Computed properties of W2Ir3Co3 (Amm2)

W2Ir3Co3 was built from W2Rh3Co3 (Amm2; itself made from WCo3 by substitution) by replacing Rh by Ir.

How was it computed?
VASP relaxed the cell in PBEsol, with PBE PAW potentials (Co, W_sv, Ir), a 500 eV cutoff, Gaussian smearing of 0.1 eV. A copy was also relaxed with the machine-learned potential PET-OMat-S and TPSS (VASP).

Computing times, on virtual CPUs of a shared server
Method | k-points | One run
PBEsol (VASP) | 9×8×8 | 2.9 min on 6 CPUs
TPSS (VASP) | 9×8×8 | 4.3 min on 16 CPUs
PET-OMat-S | n/a | under 1 s on 1 CPU
One run is the wall time to compute the 8-atom cell from scratch, at fixed geometry with those k-points, plus any analysis of its bands, orbitals and charges, which differs between methods.

The density of states is a broadened average over interpolated bands, and can be 20% or more from the value at the Fermi level itself. The spins were started parallel, and another order may lie lower.

What does the calculation predict?
Formation energy (eV/atom): PBEsol gives −0.220, PET-OMat-S gives −0.220
Spin moment per atom (μB): PBEsol gives 0.15, TPSS gives 0.24
Volume per atom (Å³): PBEsol gives 12.96, PET-OMat-S gives 13.38
Bulk modulus (GPa): PET-OMat-S gives 299
Density of states at E_F (states/eV per atom): PBEsol gives 0.70, TPSS gives 0.56

It has no band gap in PBEsol, and the states at the Fermi level are mainly Co d and Ir d.

What is known of its stability?
At 0 K, PET-OMat-S finds no imaginary vibration in a supercell of 64 atoms.

Where are the atoms?
The crystal is orthorhombic (Amm2). Its primitive cell in JSON:
{"lattice_angstrom": [[0.0, 4.2449, 0.0], [4.5623, 0.0, 2.6767], [4.5623, 0.0, -2.6767]], "species": ["Co", "Co", "Co", "Ir", "Ir", "Ir", "W", "W"], "fractional": [[0.5, 0.671, 0.1568], [0.0, 0.8357, 0.8357], [0.5, 0.1568, 0.671], [0.0, 0.8302, 0.3264], [0.5, 0.1658, 0.1658], [0.0, 0.3264, 0.8302], [0.5, 0.6757, 0.6757], [0.0, 0.3386, 0.3386]]}